Trigonal Mg2PbZn2Te5 from first principles

The starting structure is that of CdZn4Se5 (R3m), with half of the Zn replaced by Mg and Se replaced by Te and Cd replaced by Pb in one ordered arrangement.

We optimised the atoms and lattice with plane-wave r2SCAN in VASP, keeping the symmetry. We then ran the hybrid HSE06 (VASP) on the result.

Computing times, on virtual CPUs of a shared Intel Xeon server
Method | k-points | One run
r2SCAN (VASP) | 7×7×7 | 4 min on 8 CPUs
MGGAC (VASP) | 7×7×7 | 5.8 min on 4 CPUs
r2SCAN0 (VASP) | 4×4×4 | 9.4 min on 16 CPUs
HSE06 (VASP) | 4×4×4 | 10 min on 16 CPUs
One run is the wall time to compute the 10-atom cell from scratch, at fixed geometry with those k-points, plus any analysis of its bands, orbitals and charges, which differs between methods.

A machine-learned potential finds that this structure, once disturbed, distorts and gains at least 37 meV per atom. Spin-orbit coupling is left out of the properties listed below, though the crystal holds Pb and Te.

data_Mg2PbZn2Te5
_symmetry_space_group_name_H-M 'R3m'
_symmetry_Int_Tables_number 160
_cell_length_a 4.468
_cell_length_b 4.468
_cell_length_c 58.63
_cell_angle_alpha 90
_cell_angle_beta 90
_cell_angle_gamma 120
loop_
_atom_site_label
_atom_site_fract_x
_atom_site_fract_y
_atom_site_fract_z
Mg1 0 0 0.1961
Mg2 0 0 0.594
Zn1 0 0 0.4082
Zn2 0 0 0.8007
Te1 0 0 0.0608
Te2 0 0 0.4538
Te3 0 0 0.8465
Te4 0 0 0.2443
Te5 0 0 0.6421
Pb1 0 0 0.0035

Property | Method and value
Band gap (eV) | r2SCAN gives 1.24, HSE06 gives 1.57
Formation energy (eV/atom) | r2SCAN gives −0.671
Volume per atom (Å³) | r2SCAN gives 33.78
Harmonic-mean electron mass (m_e) | r2SCAN gives 0.779

In r2SCAN the gap is indirect; the valence edge is mainly Te p; the conduction edge is mainly Pb p and Te p. r2SCAN0 typically makes a semiconductor's gap 0.7 eV too wide. The hybrid r2SCAN0 in the program VASP disagrees on the band gap, giving 2.33 eV. PBEsol in the program VASP disagrees on the formation energy, giving −0.476 eV/atom. mBJ in the program VASP has no result, as it failed a test of convergence.

At 0 K, the machine-learned potential PET-MAD-S 1.6 finds it unstable, with imaginary vibration at the zone centre (down to 37i cm⁻¹).